Hexagonal Sr2Ag6AlGa3 from first principles

This crystal was built from SrAg3Ga2 (P6/mmm) by replacing 25% of the Ga by Al in an ordered pattern.

How was it computed?
Structure relaxed by r2SCAN in our DFT code. Relaxed separately: the hybrid HSE06 (our DFT code) and PBEsol (our DFT code).

Computing times, on virtual CPUs of a shared AMD EPYC server
Method | k-points | One run
r2SCAN (our DFT code) | 7×7×4 | 92 s on 1 CPU
PBEsol (our DFT code) | 7×7×4 | 62 s on 1 CPU
SCAN+rVV10 (VASP) | 7×7×4 | not given
HSE06 (our DFT code) | 7×7×4 | 54 s on 12 CPUs
One run is the wall time to compute the 12-atom cell from scratch, at fixed geometry with those k-points, plus any analysis of its bands, orbitals and charges, which differs between methods.

HSE06 tends to make a metal's bands too wide and its moments too large, so a GGA is often nearer to measurement. The density of states is a broadened average over interpolated bands, and can be 20% or more from the value at the Fermi level itself. The k-mesh alone can make changes of about 3% in the density of states, so its trend here is hardly resolved.

Where are the atoms?
The crystal is hexagonal (P-6m2). Its primitive cell in POSCAR format:
Sr2Ag6AlGa3
1.0
5.7863 0 0
-2.8932 5.0111 0
0 0 8.5815
Al Ga Sr Ag
1 3 2 6
Direct
0.3333 0.6667 0
0.3333 0.6667 0.5
0.6667 0.3333 0
0.6667 0.3333 0.5
0 0 0
0 0 0.5
0.4996 0.9991 0.2487
0.4996 0.9991 0.7513
0.4996 0.5004 0.2487
0.4996 0.5004 0.7513
0.0009 0.5004 0.2487
0.0009 0.5004 0.7513

What is known of its stability?
At 0 K, r2SCAN finds no imaginary vibration at the zone centre.

What does the calculation predict?
Property | Method and value
Formation energy (eV/atom) | r2SCAN gives −0.236, HSE06 gives −0.235, PBEsol gives −0.267
Volume per atom (Å³) | r2SCAN gives 20.74, HSE06 gives 21.18, PBEsol gives 20.14
Bulk modulus (GPa) | HSE06 gives 61, PBEsol gives 73
Density of states within 0.4 eV of E_F (states/eV per atom) | r2SCAN gives 0.41, HSE06 gives 0.37, PBEsol gives 0.43

It has no band gap in r2SCAN. It has none in HSE06 either. With 9×9×5 k-points in place of 7×7×4, r2SCAN gives a density of states within 0.4 eV of E_F of 0.45 states/eV per atom.